Relaxed structures: Nb4CoAs

Films of Nb4CoAs with (101) faces were cut to different thicknesses. Each has the bulk's composition, and bare surfaces. Indices refer to the conventional cell of the ordered crystal (P4/mcc). The in-plane lattice was held at the bulk's, and all atoms relaxed.

Nb4CoAs (P4/mcc), relaxed in PBEsol:
{"group": "P4/mcc", "cell": {"a": 6.157, "c": 5.045}, "sites": [["As", "2c", 0.5, 0.5, 0.25], ["Co", "2a", 0, 0, 0.25], ["Nb", "8m", 0.1485, 0.3298, 0]]}

Nb4CoAs (P4/mcc), relaxed in r2SCAN+rVV10:
{"group": "P4/mcc", "cell": {"a": 6.191, "c": 5.067}, "sites": [["As", "2c", 0.5, 0.5, 0.25], ["Co", "2a", 0, 0, 0.25], ["Nb", "8m", 0.1481, 0.3292, 0]]}

The (101) surface of Nb4CoAs (P4/mcc), 3.9 Å film, relaxed in r2SCAN:
12
Lattice="6.2082 0 0 0 8.0208 0 0 0 15.7437" pbc="T T F"
As 3.071 3.249 6.37
Nb 1.058 4.997 6.719
Nb 4.057 0.727 6.905
Co 6.2 7.324 7.042
Nb 4.081 5.566 7.368
Nb 1.035 1.71 7.596
Nb 5.173 3.09 8.148
Nb 2.127 7.255 8.376
Co 0.008 5.496 8.701
Nb 2.151 4.073 8.839
Nb 5.15 7.824 9.024
As 3.137 1.551 9.374

The (101) surface of Nb4CoAs (P4/mcc), 3.9 Å film, relaxed in PBEsol:
12
Lattice="6.157 0 0 0 7.96 0 0 0 15.7437" pbc="T T F"
As 3.047 3.224 6.394
Nb 1.034 4.945 6.721
Nb 4.026 0.732 6.907
Co 6.145 7.258 7.03
Nb 4.04 5.531 7.37
Nb 1.027 1.694 7.588
Nb 5.13 3.07 8.156
Nb 2.117 7.193 8.374
Co 0.012 5.465 8.714
Nb 2.132 4.032 8.836
Nb 5.123 7.778 9.023
As 3.11 1.54 9.35

The (101) surface of Nb4CoAs (P4/mcc), 3.9 Å film, relaxed in r2SCAN+rVV10:
12
Lattice="6.1914 0 0 0 8.0003 0 0 0 15.7437" pbc="T T F"
As 3.061 3.24 6.37
Nb 1.051 4.983 6.714
Nb 4.046 0.723 6.904
Co 6.181 7.301 7.038
Nb 4.073 5.554 7.362
Nb 1.032 1.703 7.596
Nb 5.159 3.085 8.148
Nb 2.119 7.234 8.381
Co 0.01 5.487 8.705
Nb 2.145 4.065 8.839
Nb 5.14 7.806 9.029
As 3.13 1.548 9.374

The (101) surface of Nb4CoAs (P4/mcc), 5.9 Å film, relaxed in r2SCAN:
18
Lattice="6.2082 0 0 0 8.0208 0 0 0 17.6948" pbc="T T F"
As 3.056 3.437 6.459
Nb 4.284 0.706 6.722
Nb 0.926 5.125 6.76
Co 6.084 7.3 7.065
Nb 0.979 1.561 7.422
Nb 4.055 5.732 7.374
Nb 5.248 3.193 8.32
Nb 2.116 7.198 8.574
As 3.228 1.595 8.847
Co 0.001 5.605 8.847
Nb 2.116 4.013 9.12
Nb 5.248 8.017 9.374
Nb 0.979 1.629 10.273
Nb 4.055 5.479 10.32
Co 6.084 3.91 10.629
Nb 0.926 6.085 10.935
Nb 4.284 2.484 10.973
As 3.056 7.773 11.235

The (101) surface of Nb4CoAs (P4/mcc), 5.9 Å film, relaxed in PBEsol:
18
Lattice="6.157 0 0 0 7.96 0 0 0 17.6948" pbc="T T F"
As 3.045 3.371 6.499
Nb 4.231 0.68 6.744
Nb 0.912 5.016 6.775
Co 6.057 7.226 7.054
Nb 0.974 1.568 7.416
Nb 4.011 5.675 7.389
Nb 5.205 3.165 8.335
Nb 2.103 7.143 8.576
As 3.18 1.583 8.847
Co 0.002 5.563 8.847
Nb 2.103 3.983 9.119
Nb 5.205 0 9.36
Nb 0.974 1.597 10.279
Nb 4.011 5.451 10.306
Co 6.057 3.899 10.641
Nb 0.912 6.11 10.92
Nb 4.231 2.485 10.95
As 3.045 7.754 11.196

The (101) surface of Nb4CoAs (P4/mcc), 5.9 Å film, relaxed in r2SCAN+rVV10:
18
Lattice="6.1914 0 0 0 8.0003 0 0 0 17.6948" pbc="T T F"
As 3.049 3.419 6.463
Nb 4.264 0.693 6.724
Nb 0.916 5.094 6.759
Co 6.077 7.278 7.061
Nb 0.982 1.561 7.414
Nb 4.042 5.715 7.375
Nb 5.236 3.185 8.325
Nb 2.112 7.18 8.577
As 3.215 1.591 8.847
Co 0.001 5.591 8.847
Nb 2.112 4.002 9.117
Nb 5.236 7.997 9.37
Nb 0.982 1.621 10.281
Nb 4.042 5.467 10.32
Co 6.077 3.904 10.633
Nb 0.916 6.088 10.936
Nb 4.264 2.488 10.97
As 3.049 7.763 11.231

The (101) surface of Nb4CoAs (P4/mcc), 7.8 Å film, relaxed in r2SCAN:
24
Lattice="6.2082 0 0 0 8.0208 0 0 0 19.6459" pbc="T T F"
As 3.099 3.418 6.48
Nb 4.397 0.792 6.706
Nb 0.904 4.977 6.811
Co 6.101 7.182 6.952
Nb 0.936 1.627 7.344
Nb 4.132 5.705 7.383
Nb 5.255 3.171 8.449
Nb 2.06 7.205 8.484
As 3.118 1.66 8.797
Co 6.183 5.59 8.892
Nb 2.128 4.107 9.145
Nb 5.256 7.962 9.208
Nb 0.952 1.638 10.438
Nb 4.08 5.493 10.501
Co 0.025 4.01 10.754
As 3.09 7.94 10.848
Nb 4.149 2.395 11.162
Nb 0.953 6.429 11.197
Nb 2.076 3.895 12.263
Nb 5.272 7.973 12.302
Co 0.107 2.418 12.693
Nb 5.304 4.623 12.835
Nb 1.812 0.787 12.94
As 3.109 6.182 13.165

The (101) surface of Nb4CoAs (P4/mcc), 7.8 Å film, relaxed in PBEsol:
24
Lattice="6.157 0 0 0 7.96 0 0 0 19.6459" pbc="T T F"
As 3.081 3.37 6.515
Nb 4.33 0.771 6.74
Nb 0.882 4.894 6.831
Co 6.067 7.134 6.967
Nb 0.939 1.628 7.349
Nb 4.085 5.654 7.41
Nb 5.207 3.142 8.441
Nb 2.033 7.149 8.496
As 3.087 1.647 8.812
Co 6.133 5.549 8.906
Nb 2.112 4.072 9.141
Nb 5.211 7.906 9.216
Nb 0.946 1.621 10.43
Nb 4.045 5.456 10.505
Co 0.024 3.978 10.74
As 3.07 7.88 10.834
Nb 4.124 2.378 11.15
Nb 0.95 6.386 11.205
Nb 2.073 3.873 12.236
Nb 5.218 7.9 12.296
Co 0.09 2.393 12.679
Nb 5.275 4.633 12.814
Nb 1.827 0.796 12.906
As 3.076 6.157 13.131

The (101) surface of Nb4CoAs (P4/mcc), 7.8 Å film, relaxed in r2SCAN+rVV10:
24
Lattice="6.1914 0 0 0 8.0003 0 0 0 19.6459" pbc="T T F"
As 3.091 3.402 6.486
Nb 4.368 0.775 6.712
Nb 0.895 4.955 6.808
Co 6.09 7.166 6.954
Nb 0.939 1.624 7.34
Nb 4.115 5.687 7.388
Nb 5.24 3.161 8.448
Nb 2.053 7.185 8.487
As 3.108 1.656 8.802
Co 6.167 5.576 8.894
Nb 2.119 4.095 9.145
Nb 5.242 7.943 9.209
Nb 0.949 1.632 10.437
Nb 4.072 5.481 10.501
Co 0.024 3.999 10.752
As 3.083 7.919 10.843
Nb 4.139 2.391 11.159
Nb 0.951 6.414 11.198
Nb 2.076 3.888 12.258
Nb 5.252 7.952 12.306
Co 0.102 2.41 12.692
Nb 5.297 4.621 12.837
Nb 1.823 0.801 12.934
As 3.1 6.173 13.16
